Relaxed structures: ZrO2

Biaxial strain was applied to ZrO2 in the (100) plane. Positive strain is tensile. The atoms and the rest of the lattice relaxed, so that the only stress is the imposed one.

ZrO2 (P42/nmc), -1.5% biaxial strain in the (100) plane, relaxed in PBE (VASP):
{"group": "Pmmn", "origin": 2, "cell": {"a": 3.568, "b": 3.666, "c": 5.201}, "sites": [["O", "2b", 0.25, 0.75, 0.4476], ["O", "2b", 0.25, 0.75, 0.95], ["Zr", "2a", 0.25, 0.25, 0.252]]}

ZrO2 (P42/nmc), -3% biaxial strain in the (100) plane, relaxed in PBE (VASP):
{"group": "Pmmn", "origin": 2, "cell": {"a": 3.514, "b": 3.711, "c": 5.122}, "sites": [["O", "2b", 0.25, 0.75, 0.4516], ["O", "2b", 0.25, 0.75, 0.9576], ["Zr", "2a", 0.25, 0.25, 0.2533]]}

ZrO2 (P42/nmc), -4.5% biaxial strain in the (100) plane, relaxed in PBE (VASP):
{"group": "Pmmn", "origin": 2, "cell": {"a": 3.46, "b": 3.757, "c": 5.043}, "sites": [["O", "2b", 0.25, 0.75, 0.456], ["O", "2b", 0.25, 0.75, 0.9666], ["Zr", "2a", 0.25, 0.25, 0.2541]]}

ZrO2 (P42/nmc), -4.5% biaxial strain in the (100) plane, other dimensions held, relaxed in PBE (VASP):
{"group": "Pmmn", "origin": 2, "cell": {"a": 3.46, "b": 3.623, "c": 5.043}, "sites": [["O", "2b", 0.25, 0.75, 0.4626], ["O", "2b", 0.25, 0.75, 0.9699], ["Zr", "2a", 0.25, 0.25, 0.2518]]}
